ThSbS (P4/nmm)

This crystal was modelled from ThSbSe (P4/nmm) by replacing Se by S.

Method
The geometry is from r2SCAN (our DFT code, 500 eV cutoff) under symmetry constraints. Values from PBEsol (our DFT code) and the machine-learned potential SevenNet-0 follow a separate relaxation.

Computing times, on virtual CPUs of a shared Intel Xeon (Granite Rapids) server
Method | k-points | One run
r2SCAN (our DFT code) | 9×9×4 | 1.7 min on 1 CPU
r2SCAN (VASP) | 9×9×4 | not given
PBEsol (our DFT code) | 9×9×4 | 57 s on 1 CPU
r2SCAN+SOC (our DFT code) | 9×9×4 | 1.7 min on 6 CPUs
SevenNet-0 | n/a | under 1 s on 1 CPU
One run is the wall time to compute the 6-atom cell from scratch, at fixed geometry with those k-points, plus any analysis of its bands, orbitals and charges, which differs between methods.

The formation energy's elemental references include the S8 molecule. The density of states is a broadened average over interpolated bands, and can be 20% or more from the value at the Fermi level itself.

Structure
The crystal is tetragonal (P4/nmm). Its primitive cell in POSCAR format:
ThSbS
1.0
4.1995 0 0
0 4.1995 0
0 0 8.585
S Sb Th
2 2 2
Direct
0 0.5 0.3694
0.5 0 0.6306
0 0 0
0.5 0.5 0
0 0.5 0.7029
0.5 0 0.2971

Properties
Property | Method and value
Formation energy (eV/atom) | r2SCAN gives −1.554, PBEsol gives −1.414, SevenNet-0 gives −1.394
Volume per atom (Å³) | r2SCAN gives 25.23, PBEsol gives 24.12, SevenNet-0 gives 25.67
Bulk modulus (GPa) | PBEsol gives 94, SevenNet-0 gives 87
Density of states at E_F (states/eV per atom) | r2SCAN gives 0.40, PBEsol gives 0.45
Shear modulus (GPa) | PBEsol gives 49, SevenNet-0 gives 28
Debye temperature from elasticity (K) | PBEsol gives 271, SevenNet-0 gives 207
Highest phonon at Γ (cm⁻¹) | r2SCAN gives 249, PBEsol gives 250, SevenNet-0 gives 252

It has no band gap in r2SCAN, and the states at the Fermi level are mainly Th f and Th d.

Stability
At 0 K, r2SCAN finds no imaginary vibration at the zone centre.